Relaxed structures: Mn3Sn2Se2

In Mn3Sn2Se2, the spins of the Mn atoms were started parallel, alternating in sign from one plane of Mn to the next, or absent. Indices refer to the conventional cell of the ordered crystal (R-3m). The atoms, the lattice and the sizes of the moments relaxed in each state.

Mn3Sn2Se2 (R-3m), spins ferromagnetic, relaxed in PBEsol (VASP):
{"group": "R-3m", "cell": {"a": 5.39, "c": 14.078}, "sites": [["Mn", "9d", 0, 0.5, 0.5], ["Se", "6c", 0, 0, 0.2893], ["Sn", "3a", 0, 0, 0], ["Sn", "3b", 0, 0, 0.5]]}

Mn3Sn2Se2 (R-3m), spins alternating (0001) planes, relaxed in PBEsol (VASP):
{"group": "R-3m", "cell": {"a": 5.407, "c": 14.029}, "sites": [["Mn", "9d", 0, 0.5, 0.5], ["Se", "6c", 0, 0, 0.2896], ["Sn", "3a", 0, 0, 0], ["Sn", "3b", 0, 0, 0.5]]}

Mn3Sn2Se2 (R-3m), no spin, relaxed in PBEsol (VASP):
{"group": "R-3m", "cell": {"a": 5.323, "c": 13.996}, "sites": [["Mn", "9d", 0, 0.5, 0.5], ["Se", "6c", 0, 0, 0.2897], ["Sn", "3a", 0, 0, 0], ["Sn", "3b", 0, 0, 0.5]]}
